Tetragonal Sr2CaReS6 from first principles

This crystal was derived from Ba2CaReS6 (I4/m; itself made from Ba2CaWO6 by substitution) by replacing Ba by Sr.

Method
The geometry is from PBEsol (VASP, 450 eV cutoff) under symmetry constraints. Values from the machine-learned potential PET-OMat-S follow a separate relaxation.

Computing times, on virtual CPUs of a shared server
Method | k-points | One run
PBEsol (VASP) | 6×6×6 | 2.9 min on 2 CPUs
r2SCAN (VASP) | 6×6×6 | 6.8 min on 2 CPUs
PET-OMat-S | n/a | under 1 s on 1 CPU
One run is the wall time to compute the 10-atom cell from scratch, at fixed geometry with those k-points, plus any analysis of its bands, orbitals and charges, which differs between methods.

A machine-learned potential finds that this structure, once disturbed, distorts and gains at least 49 meV per atom. The density of states is a broadened average over interpolated bands, and can be 20% or more from the value at the Fermi level itself. The formation energy's elemental references include the S8 molecule. A review of the runs doubts the density of states, as the average over energy may be far from the value at the Fermi level itself, and can even change the other way.

Structure
The crystal is tetragonal (I4/m). Its primitive cell in POSCAR format:
Sr2CaReS6
1.0
5.0985 0 4.7125
5.0985 0 -4.7125
-5.0985 4.7125 0
S Ca Sr Re
6 1 2 1
Direct
0.2671 0.2671 0
0.7329 0.7329 0
0.1824 0.3502 0.5326
0.8176 0.6498 0.4674
0.3502 0.8176 0.1678
0.6498 0.1824 0.8322
0 0 0
0.25 0.75 0.5
0.75 0.25 0.5
0.5 0.5 0

Properties
Method | Formation energy (eV/atom) | Volume per atom (Å³) | Density of states within 0.4 eV of E_F (states/eV per atom)
PBEsol | −1.209 | 22.65 | 0.55
PET-OMat-S | −1.174 | 23.82 | n/a

It has no band gap in PBEsol, and the states at the Fermi level are mainly Re d and S p.

Stability
At 0 K, PET-OMat-S finds it unstable, with imaginary vibration at the zone centre (down to 40i cm⁻¹).